Relaxed structures: TiCu2Al

In TiCu2Al, one Al atom in 8 was replaced by In or Hg. All runs used one cell of 32 atoms, in which the atoms and the lattice relaxed.

In substituting for Al in TiCu2Al (Fm-3m), 1 in 8, relaxed in r2SCAN (VASP):
{"group": "Fm-3m", "cell": {"a": 12.024}, "sites": [["Al", "4a", 0, 0, 0], ["Al", "24d", 0, 0.25, 0.25], ["Cu", "32f", 0.1254, 0.1254, 0.1254], ["Cu", "32f", 0.1289, 0.1289, 0.3711], ["In", "4b", 0, 0, 0.5], ["Ti", "8c", 0.25, 0.25, 0.25], ["Ti", "24e", 0, 0, 0.2479]]}

In substituting for Al in TiCu2Al (Fm-3m), 1 in 8, relaxed in PBEsol (VASP):
{"group": "Fm-3m", "cell": {"a": 11.974}, "sites": [["Al", "4a", 0, 0, 0], ["Al", "24d", 0, 0.25, 0.25], ["Cu", "32f", 0.1252, 0.1252, 0.1252], ["Cu", "32f", 0.1288, 0.1288, 0.3712], ["In", "4b", 0, 0, 0.5], ["Ti", "8c", 0.25, 0.25, 0.25], ["Ti", "24e", 0, 0, 0.2484]]}

Hg substituting for Al in TiCu2Al (Fm-3m), 1 in 8, relaxed in r2SCAN (VASP):
{"group": "Fm-3m", "cell": {"a": 12.014}, "sites": [["Al", "4a", 0, 0, 0], ["Al", "24d", 0, 0.25, 0.25], ["Cu", "32f", 0.1253, 0.1253, 0.1253], ["Cu", "32f", 0.1291, 0.1291, 0.3709], ["Hg", "4b", 0, 0, 0.5], ["Ti", "8c", 0.25, 0.25, 0.25], ["Ti", "24e", 0, 0, 0.2482]]}

Hg substituting for Al in TiCu2Al (Fm-3m), 1 in 8, relaxed in PBEsol (VASP):
{"group": "Fm-3m", "cell": {"a": 11.964}, "sites": [["Al", "4a", 0, 0, 0], ["Al", "24d", 0, 0.25, 0.25], ["Cu", "32f", 0.1251, 0.1251, 0.1251], ["Cu", "32f", 0.1291, 0.1291, 0.3709], ["Hg", "4b", 0, 0, 0.5], ["Ti", "8c", 0.25, 0.25, 0.25], ["Ti", "24e", 0, 0, 0.2487]]}
